Relaxed structures: PdCoNi4

In PdCoNi4, every Ni atom was replaced by Fe, Cu or Pt. Each began in the structure of PdCoNi4, and the atoms and the lattice relaxed within its symmetry.

PdCoNi4 (Pmmm), spin-polarized, relaxed in GAM (VASP):
{"group": "Pmmm", "cell": {"a": 2.59, "b": 3.563, "c": 7.768}, "sites": [["Co", "1h", 0.5, 0.5, 0.5], ["Ni", "2q", 0, 0, 0.3419], ["Ni", "2t", 0.5, 0.5, 0.1827], ["Pd", "1a", 0, 0, 0]]}

PdCoPt4 (Pmmm), held on the lattice of PdCoNi4, spin-polarized, relaxed in PBEsol (VASP):
{"group": "Pmmm", "cell": {"a": 2.53, "b": 3.486, "c": 7.59}, "sites": [["Co", "1h", 0.5, 0.5, 0.5], ["Pd", "1a", 0, 0, 0], ["Pt", "2q", 0, 0, 0.3424], ["Pt", "2t", 0.5, 0.5, 0.1712]]}
